Relaxed structures: TaWS2Se2

The amount of P in TaWS2Se2 was varied, by putting it in place of one S atom (next to 3 Ta) in cells of 24 and 12 atoms. In each cell the atoms and the lattice relaxed.

P substituting for S (next to 3 Ta) in TaWS2Se2 (P3m1), 12.5% P, relaxed in PBE+D3(BJ) (GPAW):
{"group": "P3m1", "cell": {"a": 6.582, "c": 12.329}, "sites": [["P", "1a", 0, 0, 0.6156], ["S", "1c", "2/3", "1/3", 0.1242], ["S", "3d", 0.1669, 0.3338, 0.1241], ["S", "3d", 0.5003, 0.0006, 0.6177], ["Se", "1a", 0, 0, 0.8867], ["Se", "1c", "2/3", "1/3", 0.3839], ["Se", "3d", 0.1662, 0.3324, 0.3839], ["Se", "3d", 0.5001, 0.0003, 0.8853], ["Ta", "1c", "2/3", "1/3", 0.7437], ["Ta", "3d", 0.1648, 0.3295, 0.7422], ["W", "1a", 0, 0, 0.2461], ["W", "3d", 0.5, 0.0001, 0.2467]]}

P substituting for S (next to 3 Ta) in TaWS2Se2 (P3m1), 25% P, relaxed in PBE+D3(BJ) (GPAW):
12
Lattice="3.29 0 0 -1.645 2.8493 0 0 0 24.7154" pbc="T T T"
S 1.645 0.95 1.54
W 0 1.9 3.051
Se 1.645 0.95 4.747
P 0 1.9 7.595
Ta 1.645 0.95 9.138
Se 0 1.9 10.948
S 1.645 0.95 13.898
W 0 1.9 15.406
Se 1.645 0.95 17.101
S 0 1.9 20.007
Ta 1.645 0.95 21.558
Se 0 1.9 23.304
